Relaxed structures: SrAsH

Biaxial strain was applied to SrAsH in the (010) plane. Positive strain is tensile. Indices refer to the conventional cell of the ordered crystal (P21/m). The atoms and the rest of the lattice relaxed, so that the only stress is the imposed one.

SrAsH (P21/m), relaxed in rVV10+SOC (our DFT code):
{"group": "P2_1/m", "cell": {"a": 4.387, "b": 4.794, "c": 6.486, "beta": 97.67}, "sites": [["As", "2e", 0.272, 0.25, 0.7641], ["H", "2e", 0.0382, 0.75, 0.3879], ["Sr", "2e", 0.2371, 0.25, 0.2558]]}

SrAsH (P21/m), relaxed in LAK (VASP):
{"group": "P2_1/m", "cell": {"a": 4.438, "b": 4.82, "c": 6.541, "beta": 97.19}, "sites": [["As", "2e", 0.2683, 0.25, 0.7618], ["H", "2e", 0.0324, 0.75, 0.3871], ["Sr", "2e", 0.24, 0.25, 0.2542]]}

SrAsH (P21/m), -1.6% biaxial strain in the (010) plane, relaxed in HSE06 (our DFT code):
{"group": "P2_1/m", "cell": {"a": 4.305, "b": 4.838, "c": 6.37, "beta": 97.56}, "sites": [["As", "2e", 0.2661, 0.25, 0.7597], ["H", "2e", 0.0499, 0.75, 0.3868], ["Sr", "2e", 0.2413, 0.25, 0.2542]]}

SrAsH (P21/m), -1.6% biaxial strain in the (010) plane, relaxed in PBEsol (VASP):
{"group": "P2_1/m", "cell": {"a": 4.229, "b": 4.787, "c": 6.282, "beta": 97.93}, "sites": [["As", "2e", 0.2686, 0.25, 0.7607], ["H", "2e", 0.0607, 0.75, 0.3903], ["Sr", "2e", 0.238, 0.25, 0.2554]]}

SrAsH (P21/m), -1.6% biaxial strain in the (010) plane, relaxed in r2SCAN (our DFT code):
{"group": "P2_1/m", "cell": {"a": 4.31, "b": 4.828, "c": 6.368, "beta": 97.3}, "sites": [["As", "2e", 0.266, 0.25, 0.7597], ["H", "2e", 0.0478, 0.75, 0.3863], ["Sr", "2e", 0.2414, 0.25, 0.2541]]}

SrAsH (P21/m), -1.6% biaxial strain in the (010) plane, relaxed in rVV10+SOC (our DFT code):
{"group": "P2_1/m", "cell": {"a": 4.317, "b": 4.847, "c": 6.383, "beta": 97.7}, "sites": [["As", "2e", 0.2713, 0.25, 0.7634], ["H", "2e", 0.0487, 0.75, 0.3861], ["Sr", "2e", 0.2372, 0.25, 0.2565]]}

SrAsH (P21/m), -1.6% biaxial strain in the (010) plane, relaxed in LAK (VASP):
{"group": "P2_1/m", "cell": {"a": 4.366, "b": 4.871, "c": 6.437, "beta": 97.29}, "sites": [["As", "2e", 0.2673, 0.25, 0.7611], ["H", "2e", 0.0431, 0.75, 0.3855], ["Sr", "2e", 0.2403, 0.25, 0.2551]]}

SrAsH (P21/m), -0.8% biaxial strain in the (010) plane, relaxed in HSE06 (our DFT code):
{"group": "P2_1/m", "cell": {"a": 4.34, "b": 4.812, "c": 6.422, "beta": 97.56}, "sites": [["As", "2e", 0.2664, 0.25, 0.76], ["H", "2e", 0.0446, 0.75, 0.388], ["Sr", "2e", 0.2413, 0.25, 0.2539]]}

SrAsH (P21/m), -0.8% biaxial strain in the (010) plane, relaxed in PBEsol (VASP):
{"group": "P2_1/m", "cell": {"a": 4.263, "b": 4.761, "c": 6.333, "beta": 97.93}, "sites": [["As", "2e", 0.2686, 0.25, 0.7608], ["H", "2e", 0.0556, 0.75, 0.3915], ["Sr", "2e", 0.2383, 0.25, 0.2551]]}

SrAsH (P21/m), -0.8% biaxial strain in the (010) plane, relaxed in r2SCAN (our DFT code):
{"group": "P2_1/m", "cell": {"a": 4.345, "b": 4.803, "c": 6.42, "beta": 97.3}, "sites": [["As", "2e", 0.2663, 0.25, 0.76], ["H", "2e", 0.0426, 0.75, 0.3874], ["Sr", "2e", 0.2414, 0.25, 0.2538]]}

SrAsH (P21/m), -0.8% biaxial strain in the (010) plane, relaxed in rVV10+SOC (our DFT code):
{"group": "P2_1/m", "cell": {"a": 4.352, "b": 4.82, "c": 6.435, "beta": 97.7}, "sites": [["As", "2e", 0.2716, 0.25, 0.7637], ["H", "2e", 0.0435, 0.75, 0.3871], ["Sr", "2e", 0.2373, 0.25, 0.2561]]}

SrAsH (P21/m), -0.8% biaxial strain in the (010) plane, relaxed in LAK (VASP):
{"group": "P2_1/m", "cell": {"a": 4.402, "b": 4.845, "c": 6.489, "beta": 97.29}, "sites": [["As", "2e", 0.2676, 0.25, 0.7615], ["H", "2e", 0.0379, 0.75, 0.3865], ["Sr", "2e", 0.2403, 0.25, 0.2547]]}

SrAsH (P21/m), +0.8% biaxial strain in the (010) plane, relaxed in HSE06 (our DFT code):
{"group": "P2_1/m", "cell": {"a": 4.41, "b": 4.761, "c": 6.525, "beta": 97.56}, "sites": [["As", "2e", 0.2672, 0.25, 0.7608], ["H", "2e", 0.0338, 0.75, 0.39], ["Sr", "2e", 0.241, 0.25, 0.2529]]}

SrAsH (P21/m), +0.8% biaxial strain in the (010) plane, relaxed in PBEsol (VASP):
{"group": "P2_1/m", "cell": {"a": 4.332, "b": 4.711, "c": 6.435, "beta": 97.93}, "sites": [["As", "2e", 0.2688, 0.25, 0.7614], ["H", "2e", 0.0454, 0.75, 0.3935], ["Sr", "2e", 0.2386, 0.25, 0.2544]]}

SrAsH (P21/m), +0.8% biaxial strain in the (010) plane, relaxed in r2SCAN (our DFT code):
{"group": "P2_1/m", "cell": {"a": 4.415, "b": 4.753, "c": 6.524, "beta": 97.3}, "sites": [["As", "2e", 0.2671, 0.25, 0.7608], ["H", "2e", 0.0322, 0.75, 0.3893], ["Sr", "2e", 0.241, 0.25, 0.2529]]}

SrAsH (P21/m), +0.8% biaxial strain in the (010) plane, relaxed in rVV10+SOC (our DFT code):
{"group": "P2_1/m", "cell": {"a": 4.422, "b": 4.768, "c": 6.538, "beta": 97.7}, "sites": [["As", "2e", 0.2726, 0.25, 0.7646], ["H", "2e", 0.0326, 0.75, 0.3888], ["Sr", "2e", 0.2368, 0.25, 0.2553]]}

SrAsH (P21/m), +0.8% biaxial strain in the (010) plane, relaxed in LAK (VASP):
{"group": "P2_1/m", "cell": {"a": 4.473, "b": 4.794, "c": 6.594, "beta": 97.29}, "sites": [["As", "2e", 0.2691, 0.25, 0.7625], ["H", "2e", 0.0267, 0.75, 0.3883], ["Sr", "2e", 0.2393, 0.25, 0.2537]]}

SrAsH (P21/m), +1.6% biaxial strain in the (010) plane, relaxed in HSE06 (our DFT code):
{"group": "P2_1/m", "cell": {"a": 4.445, "b": 4.736, "c": 6.577, "beta": 97.56}, "sites": [["As", "2e", 0.2676, 0.25, 0.7613], ["H", "2e", 0.0283, 0.75, 0.391], ["Sr", "2e", 0.2407, 0.25, 0.2524]]}

SrAsH (P21/m), +1.6% biaxial strain in the (010) plane, relaxed in PBEsol (VASP):
{"group": "P2_1/m", "cell": {"a": 4.366, "b": 4.686, "c": 6.486, "beta": 97.93}, "sites": [["As", "2e", 0.269, 0.25, 0.7617], ["H", "2e", 0.0401, 0.75, 0.3944], ["Sr", "2e", 0.2386, 0.25, 0.254]]}

SrAsH (P21/m), +1.6% biaxial strain in the (010) plane, relaxed in r2SCAN (our DFT code):
{"group": "P2_1/m", "cell": {"a": 4.45, "b": 4.728, "c": 6.575, "beta": 97.3}, "sites": [["As", "2e", 0.2675, 0.25, 0.7612], ["H", "2e", 0.0268, 0.75, 0.3902], ["Sr", "2e", 0.2408, 0.25, 0.2524]]}

SrAsH (P21/m), +1.6% biaxial strain in the (010) plane, relaxed in rVV10+SOC (our DFT code):
{"group": "P2_1/m", "cell": {"a": 4.457, "b": 4.743, "c": 6.59, "beta": 97.7}, "sites": [["As", "2e", 0.2731, 0.25, 0.7651], ["H", "2e", 0.0272, 0.75, 0.3897], ["Sr", "2e", 0.2364, 0.25, 0.2549]]}

SrAsH (P21/m), +1.6% biaxial strain in the (010) plane, relaxed in LAK (VASP):
{"group": "P2_1/m", "cell": {"a": 4.508, "b": 4.769, "c": 6.646, "beta": 97.29}, "sites": [["As", "2e", 0.2698, 0.25, 0.7631], ["H", "2e", 0.0209, 0.75, 0.3893], ["Sr", "2e", 0.2387, 0.25, 0.2531]]}

SrAsH (P21/m), +1.6% biaxial strain in the (010) plane, other dimensions held, relaxed in HSE06 (our DFT code):
{"group": "P2_1/m", "cell": {"a": 4.445, "b": 4.787, "c": 6.577, "beta": 97.56}, "sites": [["As", "2e", 0.2673, 0.25, 0.7609], ["H", "2e", 0.0306, 0.75, 0.3895], ["Sr", "2e", 0.2412, 0.25, 0.2527]]}

SrAsH (P21/m), +1.6% biaxial strain in the (010) plane, other dimensions held, relaxed in PBEsol (VASP):
{"group": "P2_1/m", "cell": {"a": 4.366, "b": 4.736, "c": 6.486, "beta": 97.93}, "sites": [["As", "2e", 0.2688, 0.25, 0.7614], ["H", "2e", 0.0421, 0.75, 0.3929], ["Sr", "2e", 0.2389, 0.25, 0.2542]]}

SrAsH (P21/m), +1.6% biaxial strain in the (010) plane, other dimensions held, relaxed in rVV10+SOC (our DFT code):
{"group": "P2_1/m", "cell": {"a": 4.457, "b": 4.794, "c": 6.59, "beta": 97.7}, "sites": [["As", "2e", 0.2728, 0.25, 0.7646], ["H", "2e", 0.0295, 0.75, 0.3882], ["Sr", "2e", 0.2369, 0.25, 0.255]]}

SrAsH (P21/m), +1.6% biaxial strain in the (010) plane, other dimensions held, relaxed in LAK (VASP):
{"group": "P2_1/m", "cell": {"a": 4.508, "b": 4.821, "c": 6.646, "beta": 97.29}, "sites": [["As", "2e", 0.2695, 0.25, 0.7626], ["H", "2e", 0.0235, 0.75, 0.3877], ["Sr", "2e", 0.2395, 0.25, 0.2533]]}
